Ta8AlP3 (P422)

This crystal was derived from Ta2B (I4/mcm) by replacing 75% of the B by P in an ordered pattern, then replacing B by Al.

r2SCAN: meta-GGA DFT (VASP), gave the structure
PBEsol: plane-wave DFT (VASP), relaxed for itself
SevenNet-l3i5: machine-learned potential, relaxed for itself
GAM: plane-wave DFT (VASP), relaxed for itself

Computing times, on virtual CPUs of a shared Intel Xeon server
Method | k-points | One run
r2SCAN (VASP) | 7×6×6 | not given
r2SCAN (GPAW) | 7×6×6 | 3 min on 8 CPUs
PBEsol (VASP) | 7×6×6 | not given
GAM (VASP) | 7×6×6 | not given
SevenNet-l3i5 | n/a | under 1 s on 1 CPU
One run is the wall time to compute the 12-atom cell from scratch, at fixed geometry with those k-points, plus any analysis of its bands, orbitals and charges, which differs between methods.

The formation energy's elemental references include orthorhombic P. GAM is a nonseparable gradient functional of the Minnesota family, made for molecules, including those with transition metals. The density of states is a broadened average over interpolated bands, and can be 20% or more from the value at the Fermi level itself.

Formation energy (eV/atom): r2SCAN gives −0.578, PBEsol gives −0.583, SevenNet-l3i5 gives −0.586, GAM gives −0.691
Volume per atom (Å³): r2SCAN gives 15.80, PBEsol gives 15.58, SevenNet-l3i5 gives 16.04, GAM gives 15.13
Bulk modulus (GPa): SevenNet-l3i5 gives 214
Density of states within 0.4 eV of E_F (states/eV per atom): r2SCAN gives 0.57, PBEsol gives 0.62, GAM gives 0.56

It has no band gap in r2SCAN, and the states at the Fermi level are mainly Ta d.

At 0 K, SevenNet-l3i5 finds no imaginary vibration in a supercell of 24 atoms.

The crystal is tetragonal (P422). Its primitive cell in extended XYZ format, in Å:
12
Lattice="0 0 -5.1273 0 6.0812 0 6.0812 0 0" pbc="T T T"
P 0 0 -3.846
P 3.041 3.041 -1.282
P 0 0 -1.282
Al 3.041 3.041 -3.846
Ta 0.966 4.075 -0.014
Ta 4.075 0.966 -2.549
Ta 2.006 5.115 -2.549
Ta 5.115 2.006 -0.014
Ta 2.006 0.966 -0.014
Ta 5.115 4.075 -2.549
Ta 0.966 2.006 -2.549
Ta 4.075 5.115 -0.014